Crystal record: RbNaAu6S4 (Cm)

This crystal was modelled from RbKAu6S4 (Cm; itself made from KCu3S2 by substitution) by replacing K by Na.

Method
We optimised the atoms and lattice with plane-wave PBE in VASP, keeping the symmetry. We then ran the hybrid HSE06@PBE (GPAW) on the result.

Computing times, on virtual CPUs of a shared server
Method | k-points | One run
PBE (VASP) | 6×6×3 | not given
HSE06@PBE (GPAW) | 3×3×2 | 5.3 min on 4 CPUs
One run is the wall time to compute the 12-atom cell from scratch, at fixed geometry with those k-points, plus any analysis of its bands, orbitals and charges, which differs between methods.

A machine-learned potential finds that this structure, once disturbed, distorts and gains at least 11 meV per atom. The formation energy's elemental references include the S8 molecule.

Structure
data_RbNaAu6S4
_symmetry_space_group_name_H-M 'Cm'
_symmetry_Int_Tables_number 8
_cell_length_a 18.833
_cell_length_b 4.449
_cell_length_c 8.533
_cell_angle_alpha 90
_cell_angle_beta 112.91
_cell_angle_gamma 90
loop_
_atom_site_label
_atom_site_fract_x
_atom_site_fract_y
_atom_site_fract_z
S1 0.4771 0 0.6995
S2 0.2464 0 0.7762
S3 0.7682 0 0.2607
S4 0.5214 0 0.2567
Na1 0.8573 0 0.0439
Rb1 0.1189 0 0.9577
Au1 0.3637 0 0.7452
Au2 0.9552 0 0.6005
Au3 0.6497 0 0.2905
Au4 0.2999 0 0.3481
Au5 0.7214 0 0.6819
Au6 0.0208 0 0.3392

Properties
Property | PBE | HSE06@PBE
Band gap (eV) | 1.06 | 1.84
Formation energy (eV/atom) | −0.286 | n/a
Volume per atom (Å³) | 27.44 | n/a
Harmonic-mean electron mass (m_e) | 0.354 | n/a
Harmonic-mean hole mass (m_e) | 1.89 | n/a

In PBE the gap is indirect; the valence edge is mainly Au d and S p. The machine-learned potential PET-MAD-S 1.6+D3(BJ) has no result, as it relaxes the parent to another structure.